Relaxed structures: MgZnW2O8

A uniaxial stress strained MgZnW2O8 along [001]. Positive strain is tensile. Indices refer to the conventional cell of the ordered crystal (P2). The atoms and the rest of the lattice relaxed, so that the only stress is the imposed one.

MgZnW2O8 (P2), -1% uniaxial strain along [001], relaxed in PBEsol (VASP):
{"group": "P2", "cell": {"a": 4.699, "b": 5.716, "c": 4.881, "beta": 90.39}, "sites": [["Mg", "1c", 0.5, 0.3308, 0], ["O", "2e", 0.2158, 0.1047, 0.1826], ["O", "2e", 0.2174, 0.8934, 0.6823], ["O", "2e", 0.2574, 0.376, 0.6527], ["O", "2e", 0.258, 0.6215, 0.1505], ["W", "1a", 0, 0.8188, 0], ["W", "1b", 0, 0.1814, 0.5], ["Zn", "1d", 0.5, 0.6777, 0.5]]}

MgZnW2O8 (P2), -0.5% uniaxial strain along [001], relaxed in PBEsol (VASP):
{"group": "P2", "cell": {"a": 4.691, "b": 5.707, "c": 4.905, "beta": 90.44}, "sites": [["Mg", "1c", 0.5, 0.3313, 0], ["O", "2e", 0.2158, 0.1052, 0.1832], ["O", "2e", 0.2175, 0.8929, 0.6828], ["O", "2e", 0.2576, 0.3758, 0.6524], ["O", "2e", 0.2581, 0.6217, 0.15], ["W", "1a", 0, 0.8195, 0], ["W", "1b", 0, 0.1808, 0.5], ["Zn", "1d", 0.5, 0.677, 0.5]]}

MgZnW2O8 (P2), +0.5% uniaxial strain along [001], relaxed in PBEsol (VASP):
{"group": "P2", "cell": {"a": 4.675, "b": 5.69, "c": 4.955, "beta": 90.55}, "sites": [["Mg", "1c", 0.5, 0.3322, 0], ["O", "2e", 0.2156, 0.1063, 0.1843], ["O", "2e", 0.2175, 0.8918, 0.6838], ["O", "2e", 0.2582, 0.3755, 0.6516], ["O", "2e", 0.2585, 0.6222, 0.149], ["W", "1a", 0, 0.8209, 0], ["W", "1b", 0, 0.1796, 0.5], ["Zn", "1d", 0.5, 0.6758, 0.5]]}

MgZnW2O8 (P2), +1% uniaxial strain along [001], relaxed in PBEsol (VASP):
{"group": "P2", "cell": {"a": 4.668, "b": 5.681, "c": 4.979, "beta": 90.6}, "sites": [["Mg", "1c", 0.5, 0.3326, 0], ["O", "2e", 0.2156, 0.1068, 0.1849], ["O", "2e", 0.2174, 0.8913, 0.6843], ["O", "2e", 0.2584, 0.3753, 0.6511], ["O", "2e", 0.2586, 0.6224, 0.1485], ["W", "1a", 0, 0.8216, 0], ["W", "1b", 0, 0.1789, 0.5], ["Zn", "1d", 0.5, 0.6752, 0.5]]}

MgZnW2O8 (P2), +1% uniaxial strain along [001], other dimensions held, relaxed in PBEsol (VASP):
{"group": "P2", "cell": {"a": 4.683, "b": 5.698, "c": 4.979, "beta": 90.5}, "sites": [["Mg", "1c", 0.5, 0.3326, 0], ["O", "2e", 0.2148, 0.1067, 0.1846], ["O", "2e", 0.2168, 0.8913, 0.684], ["O", "2e", 0.2581, 0.3746, 0.6507], ["O", "2e", 0.2583, 0.6231, 0.1482], ["W", "1a", 0, 0.8215, 0], ["W", "1b", 0, 0.179, 0.5], ["Zn", "1d", 0.5, 0.6757, 0.5]]}
